Relaxed structures: Fe2STe

Sheets with different numbers of layers were taken from layered Fe2STe, stacked as in the bulk. Each sheet stands free in vacuum, and its atoms and in-plane lattice relaxed.

A sheet of Fe2STe (P21/m), 1 layer, spin-polarized, relaxed in PBE+D3(BJ) (GPAW) (doubtful):
8
Lattice="3.6392 0 0 0 7.1858 0 0 0 16.5876" pbc="T T F"
Te 2.729 2.66 6.474
S 2.729 6.261 7.085
Fe 0.91 2.737 8.244
Fe 2.729 0.893 8.273
Fe 2.729 4.449 8.343
Fe 0.91 6.293 8.314
S 0.91 0.925 9.502
Te 0.91 4.526 10.113
